Relaxed structures: BaCaMg4Bi4

In BaCaMg4Bi4, every Bi atom was replaced by P, As or Sb. Each began in the structure of BaCaMg4Bi4, and the atoms and the lattice relaxed within its symmetry.

BaCaMg4Bi4 (Cmmm), unstable to distortion according to a learned potential, relaxed in BEEF-vdW (VASP):
{"group": "Cmmm", "cell": {"a": 6.526, "b": 15.2, "c": 6.515}, "sites": [["Ba", "2c", 0, 0.5, 0.5], ["Bi", "4i", 0, 0.376, 0], ["Bi", "4j", 0, 0.1227, 0.5], ["Ca", "2a", 0, 0, 0], ["Mg", "8m", 0.25, 0.25, 0.2517]]}

BaCaMg4P4 (Cmmm), unstable to distortion according to a learned potential, relaxed in PBEsol (VASP):
{"group": "Cmmm", "cell": {"a": 5.859, "b": 12.921, "c": 5.851}, "sites": [["Ba", "2c", 0, 0.5, 0.5], ["Ca", "2a", 0, 0, 0], ["Mg", "8m", 0.25, 0.25, 0.2506], ["P", "4i", 0, 0.3677, 0], ["P", "4j", 0, 0.1315, 0.5]]}

BaCaMg4P4 (Cmmm), unstable to distortion according to a learned potential, relaxed in r2SCAN (VASP):
{"group": "Cmmm", "cell": {"a": 5.892, "b": 13.161, "c": 5.885}, "sites": [["Ba", "2c", 0, 0.5, 0.5], ["Ca", "2a", 0, 0, 0], ["Mg", "8m", 0.25, 0.25, 0.2505], ["P", "4i", 0, 0.3635, 0], ["P", "4j", 0, 0.1357, 0.5]]}

BaCaMg4P4 (Cmmm), unstable to distortion according to a learned potential, relaxed in BEEF-vdW (VASP):
{"group": "Cmmm", "cell": {"a": 5.912, "b": 13.246, "c": 5.906}, "sites": [["Ba", "2c", 0, 0.5, 0.5], ["Ca", "2a", 0, 0, 0], ["Mg", "8m", 0.25, 0.25, 0.2505], ["P", "4i", 0, 0.3647, 0], ["P", "4j", 0, 0.1346, 0.5]]}

BaCaMg4As4 (Cmmm), unstable to distortion according to a learned potential, relaxed in PBEsol (VASP):
{"group": "Cmmm", "cell": {"a": 5.994, "b": 13.342, "c": 5.985}, "sites": [["As", "4i", 0, 0.371, 0], ["As", "4j", 0, 0.1281, 0.5], ["Ba", "2c", 0, 0.5, 0.5], ["Ca", "2a", 0, 0, 0], ["Mg", "8m", 0.25, 0.25, 0.2508]]}

BaCaMg4As4 (Cmmm), unstable to distortion according to a learned potential, relaxed in BEEF-vdW (VASP):
{"group": "Cmmm", "cell": {"a": 6.07, "b": 13.708, "c": 6.06}, "sites": [["As", "4i", 0, 0.3685, 0], ["As", "4j", 0, 0.1306, 0.5], ["Ba", "2c", 0, 0.5, 0.5], ["Ca", "2a", 0, 0, 0], ["Mg", "8m", 0.25, 0.25, 0.2508]]}

BaCaMg4Sb4 (Cmmm), unstable to distortion according to a learned potential, relaxed in PBEsol (VASP):
{"group": "Cmmm", "cell": {"a": 6.304, "b": 14.429, "c": 6.29}, "sites": [["Ba", "2c", 0, 0.5, 0.5], ["Ca", "2a", 0, 0, 0], ["Mg", "8m", 0.25, 0.25, 0.2514], ["Sb", "4i", 0, 0.3753, 0], ["Sb", "4j", 0, 0.1235, 0.5]]}

BaCaMg4Sb4 (Cmmm), unstable to distortion according to a learned potential, relaxed in r2SCAN (VASP):
{"group": "Cmmm", "cell": {"a": 6.363, "b": 14.67, "c": 6.348}, "sites": [["Ba", "2c", 0, 0.5, 0.5], ["Ca", "2a", 0, 0, 0], ["Mg", "8m", 0.25, 0.25, 0.2514], ["Sb", "4i", 0, 0.3709, 0], ["Sb", "4j", 0, 0.1278, 0.5]]}

BaCaMg4Sb4 (Cmmm), unstable to distortion according to a learned potential, relaxed in BEEF-vdW (VASP):
{"group": "Cmmm", "cell": {"a": 6.396, "b": 14.83, "c": 6.379}, "sites": [["Ba", "2c", 0, 0.5, 0.5], ["Ca", "2a", 0, 0, 0], ["Mg", "8m", 0.25, 0.25, 0.2517], ["Sb", "4i", 0, 0.3726, 0], ["Sb", "4j", 0, 0.126, 0.5]]}

BaCaMg4Sb4 (Cmmm), held on the lattice of BaCaMg4Bi4, relaxed in HSE06 (VASP):
{"group": "Cmmm", "cell": {"a": 6.455, "b": 14.936, "c": 6.441}, "sites": [["Ba", "2c", 0, 0.5, 0.5], ["Ca", "2a", 0, 0, 0], ["Mg", "8m", 0.25, 0.25, 0.2514], ["Sb", "4i", 0, 0.3695, 0], ["Sb", "4j", 0, 0.1292, 0.5]]}

BaCaMg4Sb4 (Cmmm), held on the lattice of BaCaMg4Bi4, relaxed in PBEsol (VASP):
{"group": "Cmmm", "cell": {"a": 6.412, "b": 14.74, "c": 6.401}, "sites": [["Ba", "2c", 0, 0.5, 0.5], ["Ca", "2a", 0, 0, 0], ["Mg", "8m", 0.25, 0.25, 0.2514], ["Sb", "4i", 0, 0.373, 0], ["Sb", "4j", 0, 0.1258, 0.5]]}

BaCaMg4Sb4 (Cmmm), held on the lattice of BaCaMg4Bi4, relaxed in r2SCAN (VASP):
{"group": "Cmmm", "cell": {"a": 6.46, "b": 14.965, "c": 6.444}, "sites": [["Ba", "2c", 0, 0.5, 0.5], ["Ca", "2a", 0, 0, 0], ["Mg", "8m", 0.25, 0.25, 0.2514], ["Sb", "4i", 0, 0.3688, 0], ["Sb", "4j", 0, 0.1299, 0.5]]}

BaCaMg4Sb4 (Cmmm), held on the lattice of BaCaMg4Bi4, relaxed in BEEF-vdW (VASP):
{"group": "Cmmm", "cell": {"a": 6.524, "b": 15.203, "c": 6.515}, "sites": [["Ba", "2c", 0, 0.5, 0.5], ["Ca", "2a", 0, 0, 0], ["Mg", "8m", 0.25, 0.25, 0.2516], ["Sb", "4i", 0, 0.3699, 0], ["Sb", "4j", 0, 0.1288, 0.5]]}
